Relaxed structures: Ga2TeSe

One point defect at a time was put into a sheet of Ga2TeSe: Se-on-Ga antisite (next to 1 Ga and 3 Se); Se-on-Te antisite. The perfect cell has 36 atoms. Its lattice was held, and the atoms relaxed.

A neutral Se-on-Ga antisite (next to 1 Ga and 3 Se) in a sheet of Ga2TeSe, 36-atom cell, relaxed in PBE (GPAW):
36
Lattice="11.9416 0 0 -5.9708 10.3418 0 0 0 17.8977" pbc="T T F"
Te 5.971 1.134 6.388
Te 5.971 8.04 6.402
Te 2.026 1.117 6.503
Te 9.916 1.117 6.503
Te 3.956 4.645 6.467
Te 7.986 4.645 6.467
Te -1.944 7.98 6.467
Te 1.945 7.98 6.467
Te 0.001 4.489 6.667
Ga 4.04 2.339 7.758
Ga 7.903 2.339 7.758
Ga 5.971 5.768 7.804
Ga -3.961 9.117 7.767
Ga 3.962 9.117 7.767
Ga 0.001 9.21 7.805
Ga 0 2.119 7.858
Ga -1.993 5.736 7.927
Ga 1.994 5.736 7.927
Ga 4.097 2.392 10.217
Ga 7.845 2.392 10.217
Ga -3.928 9.138 10.227
Ga 3.929 9.138 10.227
Ga 5.971 5.8 10.289
Ga 0.001 9.22 10.289
Se 0 1.928 10.373
Ga -1.907 5.79 10.403
Ga 1.908 5.79 10.403
Se 2.263 1.068 11.302
Se 9.68 1.068 11.302
Se 5.971 1.187 11.402
Se 3.997 4.636 11.392
Se 7.945 4.636 11.392
Se -1.992 8.107 11.415
Se 1.993 8.107 11.415
Se 5.971 8.106 11.368
Se 0 4.979 11.691

A neutral Se-on-Te antisite in a sheet of Ga2TeSe, 36-atom cell, relaxed in PBE (GPAW):
36
Lattice="11.9416 0 0 -5.9708 10.3418 0 0 0 17.8977" pbc="T T F"
Te 5.939 1.147 6.49
Te 9.983 1.147 6.49
Te 0.018 4.57 6.49
Te 3.963 4.57 6.49
Te 7.961 4.596 6.465
Te 1.99 8.044 6.473
Te -2.004 8.072 6.49
Te 5.985 8.072 6.49
Se 1.99 1.149 6.705
Ga 0.059 2.264 7.838
Ga 3.921 2.264 7.838
Ga 7.961 2.299 7.806
Ga -1.991 5.745 7.806
Ga 5.971 5.745 7.806
Ga 1.99 5.752 7.824
Ga 0.006 9.189 7.824
Ga 3.975 9.189 7.824
Ga -3.981 9.261 7.838
Ga 0.013 2.291 10.313
Ga 3.968 2.291 10.313
Ga 7.961 2.298 10.284
Ga -1.99 5.746 10.284
Ga 1.99 5.749 10.298
Ga 5.971 5.746 10.284
Ga -3.981 9.207 10.313
Ga 0.003 9.191 10.298
Ga 3.977 9.191 10.298
Se 1.99 1.149 11.446
Se 5.974 1.15 11.398
Se 9.948 1.15 11.398
Se -0.003 4.599 11.398
Se 3.983 4.599 11.398
Se 7.961 4.596 11.388
Se -1.99 8.04 11.398
Se 1.99 8.044 11.41
Se 5.97 8.04 11.398
